Hexagonal Ca5Ir3S6O6 from first principles

This crystal was modelled from Ca5Ir3O12 (P-62m) by replacing 50% of the O by S in an ordered pattern.

How was it computed?
Our DFT code relaxed the cell in PBEsol, with our DFT code's soft PAW datasets, plane waves to 420 eV, Gaussian smearing of 0.1 eV. A copy was also relaxed with the hybrid HSE06 (our DFT code) and the machine-learned potential SevenNet-l3i5.

Computing times, on virtual CPUs of a shared AMD EPYC server
Method | k-points | One run
PBEsol (our DFT code) | 4×4×9 | 2.7 min on 1 CPU
r2SCAN (our DFT code) | 4×4×9 | 97 s on 2 CPUs
HSE06 (our DFT code) | 4×4×9 | 2.3 min on 16 CPUs
HSE06 (VASP) | 4×4×10 | not given
SevenNet-l3i5 | n/a | under 1 s on 1 CPU
One run is the wall time to compute the 20-atom cell from scratch, at fixed geometry with those k-points, plus any analysis of its bands, orbitals and charges, which differs between methods. HSE06 (VASP) takes its exact exchange from every second k-point along each axis.

The formation energy's elemental references include the S8 molecule. HSE06 tends to make a metal's bands too wide and its moments too large, so a GGA is often nearer to measurement. Bulk Ca5Ir3S6O6 was computed with parallel spins. At its relaxed geometry under PBEsol, one antiparallel start ends within 15 meV per magnetic atom, so the true order is left open.

Where are the atoms?
data_Ca5Ir3S6O6
_symmetry_space_group_name_H-M 'P-62m'
_symmetry_Int_Tables_number 189
_cell_length_a 10.839
_cell_length_b 10.839
_cell_length_c 3.312
_cell_angle_alpha 90
_cell_angle_beta 90
_cell_angle_gamma 120
loop_
_atom_site_label
_atom_site_fract_x
_atom_site_fract_y
_atom_site_fract_z
O1 0 0.5799 0
O2 0 0.8045 0
S1 0.1875 0.436 0.5
Ca1 0.3333 0.6667 0
Ca2 0 0.2267 0
Ir1 0 0.6849 0.5

What does the calculation predict?
Method | Formation energy (eV/atom) | Spin moment per atom (μB) | Volume per atom (Å³) | Bulk modulus (GPa)
PBEsol | −1.298 | 0.16 | 16.85 | n/a
HSE06 | n/a | 0.22 | n/a | n/a
SevenNet-l3i5 | −1.229 | n/a | 17.42 | 64

It has no band gap in PBEsol, and the states at the Fermi level are mainly Ir d, S p and O p. It has none in HSE06 either.

What is known of its stability?
At 0 K, PBEsol finds a vibration that is very soft or unstable. Its PBEsol energy of mixing from Ca5Ir3O12 and Ca5Ir3S12 in the P-62m structure is +289 meV/atom.